Relaxed structures: Ti5RuAlC3

A uniaxial stress strained Ti5RuAlC3 along [0001]. Positive strain is tensile. The atoms and the rest of the lattice relaxed, so that the only stress is the imposed one.

Ti5RuAlC3 (R3m), relaxed in PBE (CP2K):
{"group": "R3m", "cell": {"a": 3.049, "c": 47.569}, "sites": [["Al", "3a", 0, 0, 0.4031], ["C", "3a", 0, 0, 0.1411], ["C", "3a", 0, 0, 0.8623], ["C", "3a", 0, 0, 0.9977], ["Ru", "3a", 0, 0, 0.596], ["Ti", "3a", 0, 0, 0.2194], ["Ti", "3a", 0, 0, 0.3054], ["Ti", "3a", 0, 0, 0.5017], ["Ti", "3a", 0, 0, 0.6885], ["Ti", "3a", 0, 0, 0.7848]]}

Ti5RuAlC3 (R3m), +1% uniaxial strain along [0001], relaxed in LDA (VASP):
{"group": "R3m", "cell": {"a": 2.989, "c": 47.16}, "sites": [["Al", "3a", 0, 0, 0.5969], ["C", "3a", 0, 0, 0.0027], ["C", "3a", 0, 0, 0.1376], ["C", "3a", 0, 0, 0.8586], ["Ru", "3a", 0, 0, 0.4041], ["Ti", "3a", 0, 0, 0.215], ["Ti", "3a", 0, 0, 0.3118], ["Ti", "3a", 0, 0, 0.498], ["Ti", "3a", 0, 0, 0.695], ["Ti", "3a", 0, 0, 0.7803]]}

Ti5RuAlC3 (R3m), +1% uniaxial strain along [0001], relaxed in r2SCAN (VASP):
{"group": "R3m", "cell": {"a": 3.035, "c": 47.81}, "sites": [["Al", "3a", 0, 0, 0.4031], ["C", "3a", 0, 0, 0.1413], ["C", "3a", 0, 0, 0.8624], ["C", "3a", 0, 0, 0.9974], ["Ru", "3a", 0, 0, 0.596], ["Ti", "3a", 0, 0, 0.2197], ["Ti", "3a", 0, 0, 0.305], ["Ti", "3a", 0, 0, 0.5019], ["Ti", "3a", 0, 0, 0.6882], ["Ti", "3a", 0, 0, 0.7849]]}

Ti5RuAlC3 (R3m), +1% uniaxial strain along [0001], relaxed in PBE (CP2K):
{"group": "R3m", "cell": {"a": 3.043, "c": 48.045}, "sites": [["Al", "3a", 0, 0, 0.4032], ["C", "3a", 0, 0, 0.1413], ["C", "3a", 0, 0, 0.8622], ["C", "3a", 0, 0, 0.9976], ["Ru", "3a", 0, 0, 0.5959], ["Ti", "3a", 0, 0, 0.2193], ["Ti", "3a", 0, 0, 0.3054], ["Ti", "3a", 0, 0, 0.5018], ["Ti", "3a", 0, 0, 0.6883], ["Ti", "3a", 0, 0, 0.7851]]}

Ti5RuAlC3 (R3m), +2% uniaxial strain along [0001], relaxed in LDA (VASP):
{"group": "R3m", "cell": {"a": 2.983, "c": 47.626}, "sites": [["Al", "3a", 0, 0, 0.4031], ["C", "3a", 0, 0, 0.1416], ["C", "3a", 0, 0, 0.8624], ["C", "3a", 0, 0, 0.9972], ["Ru", "3a", 0, 0, 0.5958], ["Ti", "3a", 0, 0, 0.2196], ["Ti", "3a", 0, 0, 0.305], ["Ti", "3a", 0, 0, 0.5021], ["Ti", "3a", 0, 0, 0.688], ["Ti", "3a", 0, 0, 0.7853]]}

Ti5RuAlC3 (R3m), +2% uniaxial strain along [0001], relaxed in r2SCAN (VASP):
{"group": "R3m", "cell": {"a": 3.029, "c": 48.283}, "sites": [["Al", "3a", 0, 0, 0.5969], ["C", "3a", 0, 0, 0.0026], ["C", "3a", 0, 0, 0.1377], ["C", "3a", 0, 0, 0.8586], ["Ru", "3a", 0, 0, 0.404], ["Ti", "3a", 0, 0, 0.2149], ["Ti", "3a", 0, 0, 0.312], ["Ti", "3a", 0, 0, 0.498], ["Ti", "3a", 0, 0, 0.695], ["Ti", "3a", 0, 0, 0.7804]]}

Ti5RuAlC3 (R3m), +2% uniaxial strain along [0001], relaxed in PBE (CP2K):
{"group": "R3m", "cell": {"a": 3.037, "c": 48.52}, "sites": [["Al", "3a", 0, 0, 0.4032], ["C", "3a", 0, 0, 0.1414], ["C", "3a", 0, 0, 0.8622], ["C", "3a", 0, 0, 0.9975], ["Ru", "3a", 0, 0, 0.5959], ["Ti", "3a", 0, 0, 0.2193], ["Ti", "3a", 0, 0, 0.3053], ["Ti", "3a", 0, 0, 0.5019], ["Ti", "3a", 0, 0, 0.688], ["Ti", "3a", 0, 0, 0.7853]]}

Ti5RuAlC3 (R3m), +3% uniaxial strain along [0001], relaxed in LDA (VASP):
{"group": "R3m", "cell": {"a": 2.976, "c": 48.093}, "sites": [["Al", "3a", 0, 0, 0.4032], ["C", "3a", 0, 0, 0.1417], ["C", "3a", 0, 0, 0.8624], ["C", "3a", 0, 0, 0.9971], ["Ru", "3a", 0, 0, 0.5957], ["Ti", "3a", 0, 0, 0.2196], ["Ti", "3a", 0, 0, 0.3049], ["Ti", "3a", 0, 0, 0.5022], ["Ti", "3a", 0, 0, 0.6877], ["Ti", "3a", 0, 0, 0.7855]]}

Ti5RuAlC3 (R3m), +3% uniaxial strain along [0001], relaxed in r2SCAN (VASP):
{"group": "R3m", "cell": {"a": 3.023, "c": 48.757}, "sites": [["Al", "3a", 0, 0, 0.4032], ["C", "3a", 0, 0, 0.1415], ["C", "3a", 0, 0, 0.8622], ["C", "3a", 0, 0, 0.9974], ["Ru", "3a", 0, 0, 0.5959], ["Ti", "3a", 0, 0, 0.2196], ["Ti", "3a", 0, 0, 0.3049], ["Ti", "3a", 0, 0, 0.5021], ["Ti", "3a", 0, 0, 0.6878], ["Ti", "3a", 0, 0, 0.7854]]}

Ti5RuAlC3 (R3m), +3% uniaxial strain along [0001], relaxed in PBE (CP2K):
{"group": "R3m", "cell": {"a": 3.031, "c": 48.996}, "sites": [["Al", "3a", 0, 0, 0.5968], ["C", "3a", 0, 0, 0.0026], ["C", "3a", 0, 0, 0.1379], ["C", "3a", 0, 0, 0.8584], ["Ru", "3a", 0, 0, 0.4042], ["Ti", "3a", 0, 0, 0.2144], ["Ti", "3a", 0, 0, 0.3122], ["Ti", "3a", 0, 0, 0.498], ["Ti", "3a", 0, 0, 0.6948], ["Ti", "3a", 0, 0, 0.7808]]}

Ti5RuAlC3 (R3m), +3% uniaxial strain along [0001], other dimensions held, relaxed in LDA (VASP):
{"group": "R3m", "cell": {"a": 2.995, "c": 48.093}, "sites": [["Al", "3a", 0, 0, 0.4031], ["C", "3a", 0, 0, 0.1418], ["C", "3a", 0, 0, 0.8625], ["C", "3a", 0, 0, 0.9969], ["Ru", "3a", 0, 0, 0.5957], ["Ti", "3a", 0, 0, 0.2195], ["Ti", "3a", 0, 0, 0.3048], ["Ti", "3a", 0, 0, 0.5023], ["Ti", "3a", 0, 0, 0.6875], ["Ti", "3a", 0, 0, 0.7857]]}

Ti5RuAlC3 (R3m), +3% uniaxial strain along [0001], other dimensions held, relaxed in r2SCAN (VASP):
{"group": "R3m", "cell": {"a": 3.041, "c": 48.757}, "sites": [["Al", "3a", 0, 0, 0.5968], ["C", "3a", 0, 0, 0.0027], ["C", "3a", 0, 0, 0.1377], ["C", "3a", 0, 0, 0.8584], ["Ru", "3a", 0, 0, 0.4041], ["Ti", "3a", 0, 0, 0.2144], ["Ti", "3a", 0, 0, 0.3123], ["Ti", "3a", 0, 0, 0.4978], ["Ti", "3a", 0, 0, 0.6952], ["Ti", "3a", 0, 0, 0.7805]]}

Ti5RuAlC3 (R3m), +3% uniaxial strain along [0001], other dimensions held, relaxed in PBE (CP2K):
{"group": "R3m", "cell": {"a": 3.049, "c": 48.996}, "sites": [["Al", "3a", 0, 0, 0.5968], ["C", "3a", 0, 0, 0.0027], ["C", "3a", 0, 0, 0.1378], ["C", "3a", 0, 0, 0.8583], ["Ru", "3a", 0, 0, 0.4042], ["Ti", "3a", 0, 0, 0.2142], ["Ti", "3a", 0, 0, 0.3124], ["Ti", "3a", 0, 0, 0.4979], ["Ti", "3a", 0, 0, 0.6948], ["Ti", "3a", 0, 0, 0.7809]]}
